Ga8SeS7 (Cm)

This crystal was modelled from GaSe (P63/mmc) by replacing 87.5% of the Se by S in an ordered pattern.

How was it computed?
We optimised the atoms and lattice with plane-wave rev-vdW-DF2 in VASP, keeping the symmetry. We then ran G0W0@PBEsol (VASP) on the result.

Computing times, on virtual CPUs of a shared Intel Xeon server
Method | k-points | One run
rev-vdW-DF2 (VASP) | 7×7×7 | 5.4 min on 12 CPUs
G0W0@PBEsol (VASP) | 3×3×3 | 13 min on 16 CPUs
One run is the wall time to compute the 16-atom cell from scratch, at fixed geometry with those k-points, plus any analysis of its bands, orbitals and charges, which differs between methods.

The G0W0@PBEsol k-mesh misses a band edge, which was reached by a step of 0.23 eV along the rev-vdW-DF2 bands. The formation energy's elemental references include the S8 molecule.

Where are the atoms?
data_Ga8SeS7
_symmetry_space_group_name_H-M 'Cm'
_symmetry_Int_Tables_number 8
_cell_length_a 31.872
_cell_length_b 3.626
_cell_length_c 6.276
_cell_angle_alpha 90
_cell_angle_beta 101.35
_cell_angle_gamma 90
loop_
_atom_site_label
_atom_site_fract_x
_atom_site_fract_y
_atom_site_fract_z
Ga1 0.5843 0 0.9184
Ga2 0.0844 0 0.4173
Ga3 0.915 0 0.5817
Ga4 0.415 0 0.0812
Ga5 0.8365 0 0.5034
Ga6 0.3365 0 0.0025
Ga7 0.6626 0 0.0001
Ga8 0.1629 0 0.4928
S1 0.802 0 0.1354
S2 0.3017 0 0.6345
S3 0.6976 0 0.3641
Se1 0.2026 0 0.87
S4 0.5496 0 0.2168
S5 0.0499 0 0.7164
S6 0.9495 0 0.2826
S7 0.4497 0 0.7826

What does the calculation predict?
Band gap (eV): rev-vdW-DF2 gives 1.41, G0W0@PBEsol gives 2.19
Formation energy (eV/atom): rev-vdW-DF2 gives −0.715
Volume per atom (Å³): rev-vdW-DF2 gives 22.22

In rev-vdW-DF2 the gap is direct in this ordered cell; the valence edge is mainly S p; the conduction edge is mainly Ga s and S s.

What is known of its stability?
At 0 K, the machine-learned potential PET-OMat-S+D3(BJ) finds no imaginary vibration in a supercell of 64 atoms. Its rev-vdW-DF2 energy of mixing from GaSe and GaS in the P63/mmc structure is +4 meV/atom.